Crystal record: SrAg2GeO4 (I222)

The starting structure is a calculated one from the Alexandria database (agm004773333).

r2SCAN: meta-GGA DFT (VASP), gave the structure
HSE06: hybrid DFT (VASP), at the r2SCAN geometry
PBEsol: plane-wave DFT (VASP), relaxed for itself
SevenNet-0: machine-learned potential, relaxed for itself

Computing times, on virtual CPUs of a shared Intel Xeon server
Method | k-points | One run
r2SCAN (VASP) | 9×9×9 | 5.3 min on 2 CPUs
PBEsol (VASP) | 9×9×9 | 4.1 min on 1 CPU
TPSS (VASP) | 9×9×9 | 5.5 min on 2 CPUs
mBEEF (VASP) | 9×9×9 | 4.1 min on 4 CPUs
HSE06 (VASP) | 8×8×8 | 75 min on 16 CPUs
SevenNet-0 | n/a | under 1 s on 1 CPU
One run is the wall time to compute the 8-atom cell from scratch, at fixed geometry with those k-points, plus any analysis of its bands, orbitals and charges, which differs between methods. HSE06 (VASP) takes its exact exchange from every second k-point along each axis.

A machine-learned potential finds that this structure, once disturbed, distorts and gains at least 7 meV per atom. Optical values are for the mean permittivity over polarisations, from direct transitions, broadened by 0.1 eV or more, and lack excitons, local fields and phonons. They have a k-mesh of their own (14×14×14), which can leave them a few per cent off. The onset of absorption is not the band gap. In tests on known crystals, it was typically 23% too low in PBEsol and 8% too low in r2SCAN. In tests on transparent crystals, the index at 589 nm was typically 11% too high in PBEsol and 6% too high in r2SCAN. In tests on known crystals, the index and extinction at 193 nm were typically 0.1 off, and at times 0.6. A method whose gap is too narrow can find absorption in a crystal that is really transparent at that wavelength. The density of states is a broadened average over interpolated bands, and can be 20% or more from the value at the Fermi level itself.

data_SrAg2GeO4
_symmetry_space_group_name_H-M 'I222'
_symmetry_Int_Tables_number 23
_cell_length_a 5.974
_cell_length_b 6.029
_cell_length_c 6.536
_cell_angle_alpha 90
_cell_angle_beta 90
_cell_angle_gamma 90
loop_
_atom_site_label
_atom_site_fract_x
_atom_site_fract_y
_atom_site_fract_z
O1 0.1693 0.3327 0.161
Ge1 0 0.5 0
Sr1 0.5 0 0
Ag1 0 0 0.2778

At 0 K, SevenNet-0 finds almost no stiffness against one strain.

Property | Method and value
Band gap (eV) | r2SCAN gives 0.10, HSE06 gives 1.10, PBEsol gives 0.00
Formation energy (eV/atom) | r2SCAN gives −1.578, PBEsol gives −1.452, SevenNet-0 gives −1.430
Volume per atom (Å³) | r2SCAN gives 14.71, PBEsol gives 14.45, SevenNet-0 gives 15.25
Onset of strong absorption (10 per μm), in eV | r2SCAN gives 3.28
Reflectance at 589 nm (%) | r2SCAN gives 15.1, PBEsol gives 17.4
Refractive index at 589 nm | r2SCAN gives 2.26, PBEsol gives 2.40
Extinction coefficient at 193 nm | r2SCAN gives 0.82, PBEsol gives 0.85
Density of states at E_F (states/eV per atom) | PBEsol gives 0.04